Computed properties of MoFeNi2P2 (Amm2)

The starting structure is that of MoNiP (P-62m), with half of the Mo replaced by Fe in one ordered arrangement.

Method
PBEsol: plane-wave DFT (VASP), gave the structure
SevenNet-0: machine-learned potential, relaxed for itself

Computing times, on virtual CPUs of a shared server
Method | k-points | One run
PBEsol (VASP) | 5×7×7 | 3.1 min on 16 CPUs
SevenNet-0 | n/a | under 1 s on 1 CPU
One run is the wall time to compute the 18-atom cell from scratch, at fixed geometry with those k-points, plus any analysis of its bands, orbitals and charges, which differs between methods.

The density of states is a broadened average over interpolated bands, and can be 20% or more from the value at the Fermi level itself. The formation energy's elemental references include orthorhombic P. Bulk MoFeNi2P2 was computed with parallel spins. At its relaxed geometry under PBEsol, the lower of two antiparallel starts ends within 15 meV per magnetic atom, so the true order is left open.

Structure
The crystal is orthorhombic (Amm2). Its primitive cell in extended XYZ format, in Å:
18
Lattice="7.2381 0 0 0 -4.9551 -2.8577 0 4.9551 -2.8577" pbc="T T T"
P 0 0 -0.068
P 5.47 1.658 -2.851
P 5.47 -1.658 -2.851
P 3.619 0 -5.637
P 1.768 1.658 -2.851
P 1.768 -1.658 -2.851
Fe 0 1.975 -1.226
Fe 0 -1.975 -1.226
Fe 3.619 0 -3.365
Ni 5.478 -3.705 -2.139
Ni 5.478 3.705 -2.139
Ni 5.4 0 -1.431
Ni 1.76 -3.705 -2.139
Ni 1.76 3.705 -2.139
Ni 1.838 0 -1.431
Mo 0 0 -3.359
Mo 3.619 -2.886 -4.01
Mo 3.619 2.886 -4.01

Stability
At 0 K, SevenNet-0 finds it unstable, with imaginary vibration at the zone centre (down to 88i cm⁻¹).

Properties
Method | Formation energy (eV/atom) | Spin moment per atom (μB) | Volume per atom (Å³) | Density of states within 0.4 eV of E_F (states/eV per atom)
PBEsol | −0.598 | 0.29 | 11.39 | 0.66
SevenNet-0 | −0.564 | n/a | 11.77 | n/a

It has no band gap in PBEsol, and the states at the Fermi level are mainly Fe d, Ni d and Mo d.